Relaxed structures: HfWCN

One point defect at a time was put into HfWCN: C vacancy; N vacancy; C-on-N antisite. The perfect cell has 36 atoms. Its lattice was held, and the atoms relaxed.

HfWCN (P3m1), relaxed in r2SCAN:
{"group": "P3m1", "cell": {"a": 2.987, "c": 5.789}, "sites": [["C", "1b", "1/3", "2/3", 0.9799], ["Hf", "1c", "2/3", "1/3", 0.2494], ["N", "1b", "1/3", "2/3", 0.5173], ["W", "1c", "2/3", "1/3", 0.7535]]}

A neutral C vacancy in HfWCN (P3m1), 36-atom cell, relaxed in r2SCAN:
{"group": "R3m", "cell": {"a": 8.96, "c": 17.366}, "sites": [["C", "3a", 0, 0, 0.2297], ["C", "3a", 0, 0, 0.5614], ["C", "18c", 0.0039, 0.3364, 0.5626], ["Hf", "9b", 0.2212, 0.4424, 0.4713], ["Hf", "9b", 0.2218, 0.1109, 0.1393], ["Hf", "9b", 0.2221, 0.4443, 0.139], ["N", "3a", 0, 0, 0.0496], ["N", "3a", 0, 0, 0.3822], ["N", "3a", 0, 0, 0.7142], ["N", "18c", 0.0011, 0.3321, 0.7165], ["W", "9b", 0.221, 0.442, 0.9713], ["W", "9b", 0.2212, 0.4424, 0.6397], ["W", "9b", 0.2212, 0.1106, 0.6371]]}

A neutral C vacancy in HfWCN (P3m1), 36-atom cell, relaxed in PBE:
{"group": "R3m", "cell": {"a": 8.998, "c": 17.445}, "sites": [["C", "3a", 0, 0, 0.2297], ["C", "3a", 0, 0, 0.5614], ["C", "18c", 0.0037, 0.336, 0.5626], ["Hf", "9b", 0.2213, 0.4427, 0.4714], ["Hf", "9b", 0.2219, 0.1109, 0.1394], ["Hf", "9b", 0.2221, 0.4442, 0.1391], ["N", "3a", 0, 0, 0.049], ["N", "3a", 0, 0, 0.382], ["N", "3a", 0, 0, 0.7143], ["N", "18c", 0.0009, 0.332, 0.7163], ["W", "9b", 0.221, 0.442, 0.9713], ["W", "9b", 0.2211, 0.4423, 0.6396], ["W", "9b", 0.2212, 0.1106, 0.6372]]}

A neutral N vacancy in HfWCN (P3m1), 36-atom cell, relaxed in r2SCAN:
{"group": "R3m", "cell": {"a": 8.96, "c": 17.366}, "sites": [["C", "3a", 0, 0, 0.2298], ["C", "3a", 0, 0, 0.5626], ["C", "3a", 0, 0, 0.8969], ["C", "18c", 0.001, 0.3343, 0.2288], ["Hf", "9b", 0.2201, 0.4402, 0.8064], ["Hf", "9b", 0.2211, 0.1105, 0.8058], ["Hf", "9b", 0.2214, 0.1107, 0.4724], ["N", "3a", 0, 0, 0.3828], ["N", "3a", 0, 0, 0.7163], ["N", "18c", 0.0023, 0.3346, 0.7162], ["W", "9b", 0.2213, 0.4425, 0.6365], ["W", "9b", 0.2217, 0.4434, 0.9714], ["W", "9b", 0.2219, 0.111, 0.6381]]}

A neutral N vacancy in HfWCN (P3m1), 36-atom cell, relaxed in PBE:
{"group": "R3m", "cell": {"a": 8.998, "c": 17.445}, "sites": [["C", "3a", 0, 0, 0.2298], ["C", "3a", 0, 0, 0.5625], ["C", "3a", 0, 0, 0.897], ["C", "18c", 0, 0.3324, 0.5622], ["Hf", "9b", 0.2204, 0.4409, 0.8065], ["Hf", "9b", 0.2212, 0.1106, 0.8059], ["Hf", "9b", 0.2217, 0.1108, 0.4725], ["N", "3a", 0, 0, 0.3826], ["N", "3a", 0, 0, 0.7161], ["N", "18c", 0.0023, 0.3344, 0.716], ["W", "9b", 0.2213, 0.4426, 0.6366], ["W", "9b", 0.2217, 0.4433, 0.9715], ["W", "9b", 0.222, 0.111, 0.6382]]}

A neutral C-on-N antisite in HfWCN (P3m1), 36-atom cell, relaxed in r2SCAN:
{"group": "R3m", "cell": {"a": 8.96, "c": 17.366}, "sites": [["C", "3a", 0, 0, 0.0491], ["C", "3a", 0, 0, 0.2295], ["C", "3a", 0, 0, 0.5622], ["C", "3a", 0, 0, 0.8949], ["C", "18c", 0.0003, 0.3326, 0.2288], ["Hf", "9b", 0.2218, 0.1109, 0.1387], ["Hf", "9b", 0.222, 0.4441, 0.4725], ["Hf", "9b", 0.2222, 0.4444, 0.1393], ["N", "3a", 0, 0, 0.3833], ["N", "3a", 0, 0, 0.7167], ["N", "18c", 0.0015, 0.3338, 0.3833], ["W", "9b", 0.2218, 0.1109, 0.3044], ["W", "9b", 0.2221, 0.4442, 0.638], ["W", "9b", 0.2222, 0.4444, 0.3043]]}

A neutral C-on-N antisite in HfWCN (P3m1), 36-atom cell, relaxed in PBE:
{"group": "R3m", "cell": {"a": 8.998, "c": 17.445}, "sites": [["C", "3a", 0, 0, 0.0489], ["C", "3a", 0, 0, 0.2296], ["C", "3a", 0, 0, 0.5622], ["C", "3a", 0, 0, 0.8951], ["C", "18c", 0.0003, 0.3326, 0.2289], ["Hf", "9b", 0.2217, 0.1108, 0.1388], ["Hf", "9b", 0.2221, 0.4441, 0.4726], ["Hf", "9b", 0.2221, 0.4443, 0.1394], ["N", "3a", 0, 0, 0.3831], ["N", "3a", 0, 0, 0.7164], ["N", "18c", 0.0014, 0.3337, 0.383], ["W", "9b", 0.2218, 0.1109, 0.3045], ["W", "9b", 0.2221, 0.4442, 0.6381], ["W", "9b", 0.2222, 0.4444, 0.3044]]}
